Relaxed structures: RbCd2BO3BrCl

In RbCd2BO3BrCl, every Rb atom was replaced by K, Cs or Tl. Each began in the structure of RbCd2BO3BrCl, and the atoms and the lattice relaxed within its symmetry.

RbCd2BO3BrCl (R3), relaxed in HSE06:
{"group": "R3", "cell": {"a": 5.252, "c": 30.227}, "sites": [["B", "3a", 0, 0, 0.4983], ["Br", "3a", 0, 0, 0.2818], ["Cd", "3a", 0, 0, 0.1965], ["Cd", "3a", 0, 0, 0.8022], ["Cl", "3a", 0, 0, 0.7205], ["O", "9b", 0.074, 0.4031, 0.1648], ["Rb", "3a", 0, 0, 0.0062]]}

KCd2BO3BrCl (R3), relaxed in PBEsol:
{"group": "R3", "cell": {"a": 5.221, "c": 28.485}, "sites": [["B", "3a", 0, 0, 0.4981], ["Br", "3a", 0, 0, 0.2883], ["Cd", "3a", 0, 0, 0.1989], ["Cd", "3a", 0, 0, 0.8001], ["Cl", "3a", 0, 0, 0.7143], ["K", "3a", 0, 0, 0.0065], ["O", "9b", 0.0721, 0.4001, 0.1646]]}

KCd2BO3BrCl (R3), relaxed in r2SCAN:
{"group": "R3", "cell": {"a": 5.222, "c": 29.036}, "sites": [["B", "3a", 0, 0, 0.5019], ["Br", "3a", 0, 0, 0.7128], ["Cd", "3a", 0, 0, 0.1997], ["Cd", "3a", 0, 0, 0.8013], ["Cl", "3a", 0, 0, 0.2847], ["K", "3a", 0, 0, 0.9933], ["O", "9b", 0.0057, 0.2659, 0.5021]]}

CsCd2BO3BrCl (R3), relaxed in PBEsol:
{"group": "R3", "cell": {"a": 5.285, "c": 30.402}, "sites": [["B", "3a", 0, 0, 0.5018], ["Br", "3a", 0, 0, 0.7211], ["Cd", "3a", 0, 0, 0.1961], ["Cd", "3a", 0, 0, 0.8051], ["Cl", "3a", 0, 0, 0.2767], ["Cs", "3a", 0, 0, 0.9936], ["O", "9b", 0.0042, 0.2633, 0.5019]]}

CsCd2BO3BrCl (R3), relaxed in r2SCAN:
{"group": "R3", "cell": {"a": 5.295, "c": 31.097}, "sites": [["B", "3a", 0, 0, 0.5018], ["Br", "3a", 0, 0, 0.7227], ["Cd", "3a", 0, 0, 0.1956], ["Cd", "3a", 0, 0, 0.8056], ["Cl", "3a", 0, 0, 0.2751], ["Cs", "3a", 0, 0, 0.9936], ["O", "9b", 0.0044, 0.2622, 0.5019]]}

TlCd2BO3BrCl (R3), relaxed in PBEsol:
{"group": "R3", "cell": {"a": 5.223, "c": 28.519}, "sites": [["B", "3a", 0, 0, 0.4985], ["Br", "3a", 0, 0, 0.2882], ["Cd", "3a", 0, 0, 0.1984], ["Cd", "3a", 0, 0, 0.8], ["Cl", "3a", 0, 0, 0.7144], ["O", "9b", 0.0709, 0.4015, 0.1651], ["Tl", "3a", 0, 0, 0.0052]]}

TlCd2BO3BrCl (R3), relaxed in r2SCAN:
{"group": "R3", "cell": {"a": 5.237, "c": 29.12}, "sites": [["B", "3a", 0, 0, 0.5017], ["Br", "3a", 0, 0, 0.7136], ["Cd", "3a", 0, 0, 0.1993], ["Cd", "3a", 0, 0, 0.8022], ["Cl", "3a", 0, 0, 0.284], ["O", "9b", 0.0037, 0.2642, 0.5018], ["Tl", "3a", 0, 0, 0.994]]}

KCd2BO3BrCl (R3), held on the lattice of RbCd2BO3BrCl, relaxed in HSE06:
{"group": "R3", "cell": {"a": 5.253, "c": 30.218}, "sites": [["B", "3a", 0, 0, 0.5016], ["Br", "3a", 0, 0, 0.7171], ["Cd", "3a", 0, 0, 0.1983], ["Cd", "3a", 0, 0, 0.8031], ["Cl", "3a", 0, 0, 0.2805], ["K", "3a", 0, 0, 0.9946], ["O", "9b", 0.0035, 0.2634, 0.5017]]}

KCd2BO3BrCl (R3), held on the lattice of RbCd2BO3BrCl, relaxed in PBEsol:
{"group": "R3", "cell": {"a": 5.253, "c": 29.205}, "sites": [["B", "3a", 0, 0, 0.5017], ["Br", "3a", 0, 0, 0.7146], ["Cd", "3a", 0, 0, 0.1988], ["Cd", "3a", 0, 0, 0.8024], ["Cl", "3a", 0, 0, 0.2829], ["K", "3a", 0, 0, 0.9941], ["O", "9b", 0.0042, 0.2649, 0.5018]]}

KCd2BO3BrCl (R3), held on the lattice of RbCd2BO3BrCl, relaxed in r2SCAN:
{"group": "R3", "cell": {"a": 5.258, "c": 29.78}, "sites": [["B", "3a", 0, 0, 0.4983], ["Br", "3a", 0, 0, 0.2843], ["Cd", "3a", 0, 0, 0.1973], ["Cd", "3a", 0, 0, 0.8015], ["Cl", "3a", 0, 0, 0.7181], ["K", "3a", 0, 0, 0.006], ["O", "9b", 0.0736, 0.4028, 0.1649]]}
